Relaxed structures: MgSiO3

In MgSiO3, every Mg atom was replaced by Zn or Sn. Each began in the structure of MgSiO3, and the atoms and the lattice relaxed within its symmetry.

ZnSiO3 (R32), relaxed in PBE (Quantum ESPRESSO):
{"group": "R32", "cell": {"a": 4.959, "c": 12.878}, "sites": [["O", "9d", 0, 0.7321, 0], ["O", "9e", 0, 0.3614, 0.5], ["Si", "6c", 0, 0, 0.101], ["Zn", "6c", 0, 0, 0.3869]]}

SnSiO3 (R32), unstable to distortion according to a learned potential, relaxed in PBE (Quantum ESPRESSO):
{"group": "R32", "cell": {"a": 5.444, "c": 13.487}, "sites": [["O", "9d", 0, 0.7584, 0], ["O", "9e", 0, 0.4374, 0.5], ["Si", "6c", 0, 0, 0.1041], ["Sn", "6c", 0, 0, 0.3912]]}
